Relaxed structures: TaPd

Films of TaPd were cut with (110) or (101) faces. Each has the bulk's composition, and bare surfaces. Indices refer to the conventional cell of the ordered crystal (P4/mmm). On the cubic axes of the simpler crystal in which Pd and Ta aren't told apart, (110) is of the type {100} and (101) is of the type {111}. The in-plane lattice was held at the bulk's, and all atoms relaxed.

TaPd (P4/mmm), relaxed in r2SCAN+SOC (our DFT code):
{"group": "P4/mmm", "cell": {"a": 2.8, "c": 4.093}, "sites": [["Pd", "1d", 0.5, 0.5, 0.5], ["Ta", "1a", 0, 0, 0]]}

TaPd (P4/mmm), relaxed in WC (SIESTA):
{"group": "P4/mmm", "cell": {"a": 2.787, "c": 4.071}, "sites": [["Pd", "1d", 0.5, 0.5, 0.5], ["Ta", "1a", 0, 0, 0]]}

The (110) surface of TaPd (P4/mmm), 11.8 Å film, relaxed in r2SCAN (our DFT code):
12
Lattice="4.0982 0 0 0 3.9573 0 0 0 22.844" pbc="T T F"
Pd 2.049 0 6.544
Ta 0 1.979 6.558
Ta 0 0 8.427
Pd 2.049 1.979 8.446
Pd 2.049 0 10.442
Ta 0 1.979 10.402
Ta 0 0 12.442
Pd 2.049 1.979 12.402
Pd 2.049 0 14.398
Ta 0 1.979 14.417
Ta 0 0 16.286
Pd 2.049 1.979 16.3

The (110) surface of TaPd (P4/mmm), 11.8 Å film, relaxed in PBEsol (our DFT code):
12
Lattice="4.0668 0 0 0 3.9376 0 0 0 22.844" pbc="T T F"
Pd 2.033 0 6.57
Ta 0 1.969 6.574
Ta 0 0 8.444
Pd 2.033 1.969 8.461
Pd 2.033 0 10.447
Ta 0 1.969 10.407
Ta 0 0 12.438
Pd 2.033 1.969 12.397
Pd 2.033 0 14.383
Ta 0 1.969 14.4
Ta 0 0 16.27
Pd 2.033 1.969 16.274

The (110) surface of TaPd (P4/mmm), 11.8 Å film, relaxed in r2SCAN+SOC (our DFT code):
12
Lattice="4.0928 0 0 0 3.9598 0 0 0 22.844" pbc="T T F"
Pd 2.046 0 6.544
Ta 0 1.98 6.548
Ta 0 0 8.425
Pd 2.046 1.98 8.446
Pd 2.046 0 10.441
Ta 0 1.98 10.402
Ta 0 0 12.442
Pd 2.046 1.98 12.403
Pd 2.046 0 14.398
Ta 0 1.98 14.419
Ta 0 0 16.296
Pd 2.046 1.98 16.3

The (110) surface of TaPd (P4/mmm), 11.8 Å film, relaxed in WC (SIESTA):
12
Lattice="4.0711 0 0 0 3.9409 0 0 0 22.844" pbc="T T F"
Pd 2.036 0 6.565
Ta 0 1.97 6.582
Ta 0 0 8.443
Pd 2.036 1.97 8.459
Pd 2.036 0 10.447
Ta 0 1.97 10.407
Ta 0 0 12.437
Pd 2.036 1.97 12.397
Pd 2.036 0 14.385
Ta 0 1.97 14.401
Ta 0 0 16.262
Pd 2.036 1.97 16.28

The (101) surface of TaPd (P4/mmm), 11.5 Å film, relaxed in r2SCAN (our DFT code):
10
Lattice="4.9624 0 0 0 2.7982 0 0 0 22.1898" pbc="T T F"
Pd 1.017 1.399 6.498
Ta 3.471 0 6.563
Ta 1.791 0 8.757
Pd 4.258 1.399 8.804
Ta 0.211 0 11.095
Pd 2.692 1.399 11.095
Ta 3.594 0 13.433
Pd 1.127 1.399 13.385
Ta 1.914 0 15.626
Pd 4.368 1.399 15.692

The (101) surface of TaPd (P4/mmm), 11.5 Å film, relaxed in PBEsol (our DFT code):
10
Lattice="4.9286 0 0 0 2.7843 0 0 0 22.1898" pbc="T T F"
Pd 1.022 1.392 6.526
Ta 3.459 0 6.582
Ta 1.784 0 8.773
Pd 4.233 1.392 8.816
Ta 0.21 0 11.095
Pd 2.674 1.392 11.095
Ta 3.565 0 13.416
Pd 1.115 1.392 13.374
Ta 1.889 0 15.608
Pd 4.326 1.392 15.664

The (101) surface of TaPd (P4/mmm), 11.5 Å film, relaxed in r2SCAN+SOC (our DFT code):
10
Lattice="4.9589 0 0 0 2.8 0 0 0 22.1898" pbc="T T F"
Pd 1.026 1.4 6.499
Ta 3.48 0 6.56
Ta 1.792 0 8.758
Pd 4.258 1.4 8.804
Ta 0.211 0 11.095
Pd 2.69 1.4 11.095
Ta 3.589 0 13.432
Pd 1.123 1.4 13.385
Ta 1.901 0 15.629
Pd 4.355 1.4 15.69

The (101) surface of TaPd (P4/mmm), 11.5 Å film, relaxed in WC (SIESTA):
10
Lattice="4.9335 0 0 0 2.7866 0 0 0 22.1898" pbc="T T F"
Pd 1.018 1.393 6.514
Ta 3.458 0 6.588
Ta 1.782 0 8.768
Pd 4.233 1.393 8.819
Ta 0.21 0 11.095
Pd 2.677 1.393 11.095
Ta 3.572 0 13.421
Pd 1.121 1.393 13.371
Ta 1.895 0 15.602
Pd 4.335 1.393 15.675
